Relaxed structures: Mg3Cd3Se4Te2

In Mg3Cd3Se4Te2, one Te atom in 8 (next to 4 Cd) was replaced by As, Sb or Bi. All runs used one cell of 48 atoms, in which the atoms and the lattice relaxed.

Mg3Cd3Se4Te2 (P3m1), relaxed in r2SCAN:
{"group": "P3m1", "cell": {"a": 4.384, "c": 21.461}, "sites": [["Cd", "1a", 0, 0, 0.9863], ["Cd", "1c", "2/3", "1/3", 0.1715], ["Cd", "1c", "2/3", "1/3", 0.6691], ["Mg", "1a", 0, 0, 0.5114], ["Mg", "1b", "1/3", "2/3", 0.3318], ["Mg", "1b", "1/3", "2/3", 0.8295], ["Se", "1a", 0, 0, 0.8628], ["Se", "1b", "1/3", "2/3", 0.2119], ["Se", "1b", "1/3", "2/3", 0.7096], ["Se", "1c", "2/3", "1/3", 0.5452], ["Te", "1a", 0, 0, 0.3811], ["Te", "1c", "2/3", "1/3", 0.0397]]}

Mg3Cd3Se4Te2 (P3m1), relaxed in r2SCAN+D3(BJ):
{"group": "P3m1", "cell": {"a": 4.358, "c": 21.339}, "sites": [["Cd", "1b", "1/3", "2/3", 0.9861], ["Cd", "1c", "2/3", "1/3", 0.1715], ["Cd", "1c", "2/3", "1/3", 0.6691], ["Mg", "1a", 0, 0, 0.3318], ["Mg", "1a", 0, 0, 0.8296], ["Mg", "1b", "1/3", "2/3", 0.5116], ["Se", "1a", 0, 0, 0.212], ["Se", "1a", 0, 0, 0.7096], ["Se", "1b", "1/3", "2/3", 0.8625], ["Se", "1c", "2/3", "1/3", 0.5451], ["Te", "1b", "1/3", "2/3", 0.3813], ["Te", "1c", "2/3", "1/3", 0.0398]]}

As substituting for Te (next to 4 Cd) in Mg3Cd3Se4Te2 (P3m1), 1 in 8, spin-polarized, relaxed in r2SCAN:
{"group": "P3m1", "cell": {"a": 8.71, "c": 21.506}, "sites": [["As", "1a", 0, 0, 0.0407], ["Cd", "1a", 0, 0, 0.162], ["Cd", "1a", 0, 0, 0.669], ["Cd", "1b", "1/3", "2/3", 0.9874], ["Cd", "3d", 0.0025, 0.5012, 0.1719], ["Cd", "3d", 0.3093, 0.1547, 0.9878], ["Cd", "3d", 0.5004, 0.0008, 0.669], ["Mg", "1b", "1/3", "2/3", 0.5106], ["Mg", "1c", "2/3", "1/3", 0.331], ["Mg", "1c", "2/3", "1/3", 0.8314], ["Mg", "3d", 0.1661, 0.3323, 0.3306], ["Mg", "3d", 0.1665, 0.3329, 0.8296], ["Mg", "3d", 0.3333, 0.1667, 0.511], ["Se", "1a", 0, 0, 0.5455], ["Se", "1b", "1/3", "2/3", 0.8642], ["Se", "1c", "2/3", "1/3", 0.2115], ["Se", "1c", "2/3", "1/3", 0.7114], ["Se", "3d", 0, 0.5, 0.5455], ["Se", "3d", 0.1646, 0.3293, 0.211], ["Se", "3d", 0.1667, 0.3335, 0.7101], ["Se", "3d", 0.3323, 0.1662, 0.8645], ["Te", "1b", "1/3", "2/3", 0.3804], ["Te", "3d", 0.3334, 0.1667, 0.3812], ["Te", "3d", 0.5024, 0.0048, 0.0395]]}

As substituting for Te (next to 4 Cd) in Mg3Cd3Se4Te2 (P3m1), 1 in 8, spin-polarized, relaxed in PBEsol:
{"group": "P3m1", "cell": {"a": 8.66, "c": 21.363}, "sites": [["As", "1a", 0, 0, 0.0405], ["Cd", "1a", 0, 0, 0.1616], ["Cd", "1a", 0, 0, 0.6695], ["Cd", "1b", "1/3", "2/3", 0.9882], ["Cd", "3d", 0.0024, 0.5012, 0.1709], ["Cd", "3d", 0.3093, 0.1547, 0.988], ["Cd", "3d", 0.5004, 0.0007, 0.6695], ["Mg", "1b", "1/3", "2/3", 0.5111], ["Mg", "1c", "2/3", "1/3", 0.3302], ["Mg", "1c", "2/3", "1/3", 0.8318], ["Mg", "3d", 0.1662, 0.3324, 0.3298], ["Mg", "3d", 0.1666, 0.3331, 0.8302], ["Mg", "3d", 0.3333, 0.1667, 0.5116], ["Se", "1a", 0, 0, 0.5462], ["Se", "1b", "1/3", "2/3", 0.8651], ["Se", "1c", "2/3", "1/3", 0.21], ["Se", "1c", "2/3", "1/3", 0.7111], ["Se", "3d", 0, 0.5, 0.5462], ["Se", "3d", 0.1647, 0.3294, 0.2096], ["Se", "3d", 0.1668, 0.3336, 0.71], ["Se", "3d", 0.3324, 0.1662, 0.8651], ["Te", "1b", "1/3", "2/3", 0.3806], ["Te", "3d", 0.3334, 0.1667, 0.3814], ["Te", "3d", 0.5027, 0.0055, 0.0392]]}

As substituting for Te (next to 4 Cd) in Mg3Cd3Se4Te2 (P3m1), 1 in 8, spin-polarized, relaxed in r2SCAN+D3(BJ):
{"group": "P3m1", "cell": {"a": 8.658, "c": 21.387}, "sites": [["As", "1a", 0, 0, 0.0408], ["Cd", "1a", 0, 0, 0.1621], ["Cd", "1a", 0, 0, 0.669], ["Cd", "1b", "1/3", "2/3", 0.9874], ["Cd", "3d", 0.0025, 0.5013, 0.1718], ["Cd", "3d", 0.3091, 0.1545, 0.9875], ["Cd", "3d", 0.5004, 0.0008, 0.669], ["Mg", "1b", "1/3", "2/3", 0.5106], ["Mg", "1c", "2/3", "1/3", 0.3309], ["Mg", "1c", "2/3", "1/3", 0.8315], ["Mg", "3d", 0.1661, 0.3323, 0.3306], ["Mg", "3d", 0.1665, 0.333, 0.8297], ["Mg", "3d", 0.3333, 0.1667, 0.5111], ["Se", "1a", 0, 0, 0.5454], ["Se", "1b", "1/3", "2/3", 0.8641], ["Se", "1c", "2/3", "1/3", 0.2115], ["Se", "1c", "2/3", "1/3", 0.7115], ["Se", "3d", 0, 0.5, 0.5454], ["Se", "3d", 0.1645, 0.3291, 0.2111], ["Se", "3d", 0.1668, 0.3335, 0.7102], ["Se", "3d", 0.3324, 0.1662, 0.8643], ["Te", "1b", "1/3", "2/3", 0.3806], ["Te", "3d", 0.3334, 0.1667, 0.3814], ["Te", "3d", 0.5026, 0.0052, 0.0396]]}

Sb substituting for Te (next to 4 Cd) in Mg3Cd3Se4Te2 (P3m1), 1 in 8, spin-polarized, relaxed in r2SCAN:
{"group": "P3m1", "cell": {"a": 8.732, "c": 21.587}, "sites": [["Cd", "1a", 0, 0, 0.1705], ["Cd", "1a", 0, 0, 0.6688], ["Cd", "1b", "1/3", "2/3", 0.9874], ["Cd", "3d", 0.0001, 0.5, 0.6685], ["Cd", "3d", 0.0015, 0.5008, 0.1721], ["Cd", "3d", 0.3244, 0.1622, 0.9844], ["Mg", "1b", "1/3", "2/3", 0.5117], ["Mg", "1c", "2/3", "1/3", 0.3314], ["Mg", "1c", "2/3", "1/3", 0.8281], ["Mg", "3d", 0.167, 0.3341, 0.8288], ["Mg", "3d", 0.1671, 0.3341, 0.3323], ["Mg", "3d", 0.3333, 0.1667, 0.5111], ["Sb", "1a", 0, 0, 0.0424], ["Se", "1a", 0, 0, 0.5455], ["Se", "1b", "1/3", "2/3", 0.8642], ["Se", "1c", "2/3", "1/3", 0.2119], ["Se", "1c", "2/3", "1/3", 0.709], ["Se", "3d", 0.1668, 0.3337, 0.7096], ["Se", "3d", 0.167, 0.3339, 0.2133], ["Se", "3d", 0.3342, 0.1671, 0.8618], ["Se", "3d", 0.5001, 0.0001, 0.5454], ["Te", "1b", "1/3", "2/3", 0.3825], ["Te", "3d", 0.3337, 0.1669, 0.3816], ["Te", "3d", 0.5017, 0.0033, 0.0398]]}

Sb substituting for Te (next to 4 Cd) in Mg3Cd3Se4Te2 (P3m1), 1 in 8, spin-polarized, relaxed in PBEsol:
{"group": "P3m1", "cell": {"a": 8.682, "c": 21.438}, "sites": [["Cd", "1a", 0, 0, 0.1702], ["Cd", "1a", 0, 0, 0.6693], ["Cd", "1b", "1/3", "2/3", 0.9882], ["Cd", "3d", 0.0001, 0.5001, 0.6689], ["Cd", "3d", 0.0015, 0.5007, 0.1713], ["Cd", "3d", 0.3243, 0.1622, 0.9846], ["Mg", "1b", "1/3", "2/3", 0.5124], ["Mg", "1c", "2/3", "1/3", 0.3306], ["Mg", "1c", "2/3", "1/3", 0.8284], ["Mg", "3d", 0.1672, 0.3344, 0.8294], ["Mg", "3d", 0.1672, 0.3344, 0.3316], ["Mg", "3d", 0.3333, 0.1666, 0.5117], ["Sb", "1a", 0, 0, 0.0423], ["Se", "1a", 0, 0, 0.5463], ["Se", "1b", "1/3", "2/3", 0.8652], ["Se", "1c", "2/3", "1/3", 0.2104], ["Se", "1c", "2/3", "1/3", 0.7087], ["Se", "3d", 0.1669, 0.3337, 0.7094], ["Se", "3d", 0.167, 0.3341, 0.2119], ["Se", "3d", 0.3343, 0.1671, 0.8624], ["Se", "3d", 0.5001, 0.0002, 0.5461], ["Te", "1b", "1/3", "2/3", 0.3829], ["Te", "3d", 0.3337, 0.1669, 0.3817], ["Te", "3d", 0.5019, 0.0038, 0.0395]]}

Sb substituting for Te (next to 4 Cd) in Mg3Cd3Se4Te2 (P3m1), 1 in 8, spin-polarized, relaxed in r2SCAN+D3(BJ):
{"group": "P3m1", "cell": {"a": 8.68, "c": 21.467}, "sites": [["Cd", "1a", 0, 0, 0.1709], ["Cd", "1a", 0, 0, 0.6688], ["Cd", "1b", "1/3", "2/3", 0.9873], ["Cd", "3d", 0.0001, 0.5, 0.6684], ["Cd", "3d", 0.0015, 0.5007, 0.172], ["Cd", "3d", 0.324, 0.162, 0.9841], ["Mg", "1b", "1/3", "2/3", 0.5119], ["Mg", "1c", "2/3", "1/3", 0.3313], ["Mg", "1c", "2/3", "1/3", 0.8281], ["Mg", "3d", 0.1671, 0.3342, 0.8289], ["Mg", "3d", 0.1671, 0.3342, 0.3324], ["Mg", "3d", 0.3333, 0.1667, 0.5112], ["Sb", "1a", 0, 0, 0.0427], ["Se", "1a", 0, 0, 0.5454], ["Se", "1b", "1/3", "2/3", 0.864], ["Se", "1c", "2/3", "1/3", 0.2119], ["Se", "1c", "2/3", "1/3", 0.7091], ["Se", "3d", 0.1669, 0.3337, 0.7097], ["Se", "3d", 0.167, 0.3341, 0.2134], ["Se", "3d", 0.3342, 0.1671, 0.8616], ["Se", "3d", 0.5001, 0.0002, 0.5453], ["Te", "1b", "1/3", "2/3", 0.3828], ["Te", "3d", 0.3338, 0.1669, 0.3818], ["Te", "3d", 0.5018, 0.0037, 0.0399]]}

Bi substituting for Te (next to 4 Cd) in Mg3Cd3Se4Te2 (P3m1), 1 in 8, spin-polarized, relaxed in r2SCAN:
{"group": "P3m1", "cell": {"a": 8.74, "c": 21.623}, "sites": [["Bi", "1a", 0, 0, 0.0446], ["Cd", "1a", 0, 0, 0.1759], ["Cd", "1a", 0, 0, 0.6686], ["Cd", "1b", "1/3", "2/3", 0.9873], ["Cd", "3d", 0.0003, 0.5002, 0.6682], ["Cd", "3d", 0.0007, 0.5004, 0.1717], ["Cd", "3d", 0.3292, 0.1646, 0.983], ["Mg", "1b", "1/3", "2/3", 0.5123], ["Mg", "1c", "2/3", "1/3", 0.3314], ["Mg", "1c", "2/3", "1/3", 0.8268], ["Mg", "3d", 0.1673, 0.3345, 0.8284], ["Mg", "3d", 0.1676, 0.3352, 0.3331], ["Mg", "3d", 0.3333, 0.1667, 0.5111], ["Se", "1a", 0, 0, 0.5455], ["Se", "1b", "1/3", "2/3", 0.864], ["Se", "1c", "2/3", "1/3", 0.2121], ["Se", "1c", "2/3", "1/3", 0.7082], ["Se", "3d", 0.1669, 0.3338, 0.7093], ["Se", "3d", 0.1684, 0.3368, 0.2143], ["Se", "3d", 0.3347, 0.1674, 0.8607], ["Se", "3d", 0.5002, 0.0003, 0.5454], ["Te", "1b", "1/3", "2/3", 0.3836], ["Te", "3d", 0.3339, 0.1669, 0.3817], ["Te", "3d", 0.5014, 0.0029, 0.0397]]}

Bi substituting for Te (next to 4 Cd) in Mg3Cd3Se4Te2 (P3m1), 1 in 8, spin-polarized, relaxed in PBEsol:
{"group": "P3m1", "cell": {"a": 8.69, "c": 21.473}, "sites": [["Bi", "1a", 0, 0, 0.0445], ["Cd", "1a", 0, 0, 0.1758], ["Cd", "1a", 0, 0, 0.6692], ["Cd", "1b", "1/3", "2/3", 0.9883], ["Cd", "3d", 0.0004, 0.5002, 0.6687], ["Cd", "3d", 0.0005, 0.5003, 0.1709], ["Cd", "3d", 0.3287, 0.1644, 0.9831], ["Mg", "1b", "1/3", "2/3", 0.5131], ["Mg", "1c", "2/3", "1/3", 0.3307], ["Mg", "1c", "2/3", "1/3", 0.8271], ["Mg", "3d", 0.1675, 0.3349, 0.829], ["Mg", "3d", 0.1678, 0.3355, 0.3323], ["Mg", "3d", 0.3332, 0.1666, 0.5116], ["Se", "1a", 0, 0, 0.5462], ["Se", "1b", "1/3", "2/3", 0.8652], ["Se", "1c", "2/3", "1/3", 0.2106], ["Se", "1c", "2/3", "1/3", 0.7078], ["Se", "3d", 0.1669, 0.3339, 0.7091], ["Se", "3d", 0.1685, 0.337, 0.2128], ["Se", "3d", 0.3348, 0.1674, 0.8611], ["Se", "3d", 0.5002, 0.0004, 0.546], ["Te", "1b", "1/3", "2/3", 0.384], ["Te", "3d", 0.3338, 0.1669, 0.3818], ["Te", "3d", 0.5018, 0.0037, 0.0394]]}

Bi substituting for Te (next to 4 Cd) in Mg3Cd3Se4Te2 (P3m1), 1 in 8, spin-polarized, relaxed in r2SCAN+D3(BJ):
{"group": "P3m1", "cell": {"a": 8.688, "c": 21.502}, "sites": [["Bi", "1a", 0, 0, 0.0452], ["Cd", "1a", 0, 0, 0.1766], ["Cd", "1a", 0, 0, 0.6686], ["Cd", "1b", "1/3", "2/3", 0.9873], ["Cd", "3d", 0.0003, 0.5001, 0.6682], ["Cd", "3d", 0.0005, 0.5003, 0.1715], ["Cd", "3d", 0.3282, 0.1641, 0.9827], ["Mg", "1b", "1/3", "2/3", 0.5126], ["Mg", "1c", "2/3", "1/3", 0.3314], ["Mg", "1c", "2/3", "1/3", 0.827], ["Mg", "3d", 0.1673, 0.3347, 0.8284], ["Mg", "3d", 0.1677, 0.3354, 0.3331], ["Mg", "3d", 0.3333, 0.1666, 0.5112], ["Se", "1a", 0, 0, 0.5454], ["Se", "1b", "1/3", "2/3", 0.8639], ["Se", "1c", "2/3", "1/3", 0.2121], ["Se", "1c", "2/3", "1/3", 0.7083], ["Se", "3d", 0.1669, 0.3338, 0.7093], ["Se", "3d", 0.1686, 0.3372, 0.2143], ["Se", "3d", 0.3346, 0.1673, 0.8604], ["Se", "3d", 0.5002, 0.0004, 0.5452], ["Te", "1b", "1/3", "2/3", 0.3839], ["Te", "3d", 0.3338, 0.1669, 0.3819], ["Te", "3d", 0.5017, 0.0034, 0.0397]]}
